Tetragonal ScTaP2 from first principles

This crystal was derived from ScHfP2 (I41/amd) by replacing Hf by Ta.

How was it computed?
We optimised the atoms and lattice with plane-wave r2SCAN in our DFT code, keeping the symmetry. We then ran the hybrid HSE06 (our DFT code) on the result. For comparison we relaxed it with PBEsol (our DFT code) and the machine-learned potential PET-OMAD-S.

Computing times, on virtual CPUs of a shared AMD EPYC server
Method | k-points | One run
r2SCAN (our DFT code) | 10×10×10 | 70 s on 1 CPU
PBEsol (our DFT code) | 10×10×10 | 49 s on 1 CPU
MVS (VASP) | 10×10×10 | not given
r2SCAN+SOC (our DFT code) | 10×10×10 | 80 s on 2 CPUs
HSE06 (our DFT code) | 8×8×8 | 37 s on 8 CPUs
PET-OMAD-S | n/a | under 1 s on 1 CPU
One run is the wall time to compute the 8-atom cell from scratch, at fixed geometry with those k-points, plus any analysis of its bands, orbitals and charges, which differs between methods.

A machine-learned potential finds that this structure, once disturbed, distorts and gains at least 8 meV per atom. The formation energy's elemental references include orthorhombic P. HSE06 tends to make a metal's bands too wide and its moments too large, so a GGA is often nearer to measurement. The density of states is a broadened average over interpolated bands, and can be 20% or more from the value at the Fermi level itself.

Where are the atoms?
{"space_group": "I41/amd (No. 141, origin choice 1)", "abc_angstrom": [5.14, 5.14, 10.295], "angles": [90, 90, 90], "sites": [["P", "8e", 0, 0, 0.2473], ["Sc", "4b", 0, 0, 0.5], ["Ta", "4a", 0, 0, 0]]}

What does the calculation predict?
Property | r2SCAN | HSE06 | PBEsol | PET-OMAD-S
Formation energy (eV/atom) | −1.132 | n/a | −1.078 | −1.087
Volume per atom (Å³) | 17.00 | n/a | 16.53 | 16.53
Density of states at E_F (states/eV per atom) | 0.46 | 0.38 | 0.47 | n/a
Highest phonon at Γ (cm⁻¹) | n/a | n/a | 397 | 404

It has no band gap in r2SCAN, and the states at the Fermi level are mainly Ta d and Sc d. It has none in HSE06 either.

What is known of its stability?
At 0 K, PBEsol finds a vibration that is very soft or unstable.